Computed properties of Hf2SiO (P63/mmc)

Hf2SiO was modelled from Hf2GeN (P63/mmc) by replacing Ge by Si, then replacing N by O.

r2SCAN: meta-GGA DFT (our DFT code), gave the structure
HSE06: hybrid DFT (our DFT code), relaxed for itself
PBEsol: plane-wave DFT (our DFT code), relaxed for itself

Computing times, on virtual CPUs of a shared AMD EPYC server
Method | k-points | One run
r2SCAN (our DFT code) | 14×14×3 | 46 s on 1 CPU
r2SCAN (VASP) | 14×14×3 | not given
PBEsol (our DFT code) | 14×14×3 | 30 s on 1 CPU
MS2 (VASP) | 14×14×3 | not given
HSE12s+SOC (our DFT code) | 11×11×3 | 98 s on 16 CPUs
HSE06 (our DFT code) | 11×11×3 | 26 s on 8 CPUs
RPA@r2SCAN (VASP) | n/a | not given
One run is the wall time to compute the 8-atom cell from scratch, at fixed geometry with those k-points, plus any analysis of its bands, orbitals and charges, which differs between methods. The RPA's time for a cell covers about twenty starts of its program, on the primitive cell and several k-meshes, which count as one run.

HSE06 tends to make a metal's bands too wide and its moments too large, so a GGA is often nearer to measurement. The density of states is a broadened average over interpolated bands, and can be 20% or more from the value at the Fermi level itself.

The crystal is hexagonal (P63/mmc). Its primitive cell in extended XYZ format, in Å:
8
Lattice="3.0289 0 0 -1.5144 2.6231 0 0 0 14.5954" pbc="T T T"
O 0 0 0
O 0 0 7.298
Si 0 1.749 3.649
Si 1.514 0.874 10.947
Hf 0 1.749 8.807
Hf 1.514 0.874 5.788
Hf 1.514 0.874 1.51
Hf 0 1.749 13.086

Formation energy (eV/atom): r2SCAN gives −1.414, HSE06 gives −1.326, PBEsol gives −1.432
Volume per atom (Å³): r2SCAN gives 14.49, HSE06 gives 14.52, PBEsol gives 14.28
Bulk modulus (GPa): HSE06 gives 176, PBEsol gives 178
Density of states at E_F (states/eV per atom): r2SCAN gives 0.26, HSE06 gives 0.25, PBEsol gives 0.28
Shear modulus (GPa): HSE06 gives 93, PBEsol gives 88
Debye temperature from elasticity (K): HSE06 gives 387, PBEsol gives 376

It has no band gap in r2SCAN, and the states at the Fermi level are mainly Hf d. It has none in HSE12s+SOC or HSE06 either. The machine-learned potential MACE-MPA-0 has no result, as it relaxes the crystal to another structure.

At 0 K, r2SCAN finds no imaginary vibration at the zone centre. The RPA's numerical error is about 5 meV per atom in a crystal with a clear gap and 15 in one without, or at times three times that, so it doesn't resolve smaller differences. In RPA@r2SCAN (VASP), at the r2SCAN geometry, this crystal's formation energy from the elements is −1.358 eV/atom.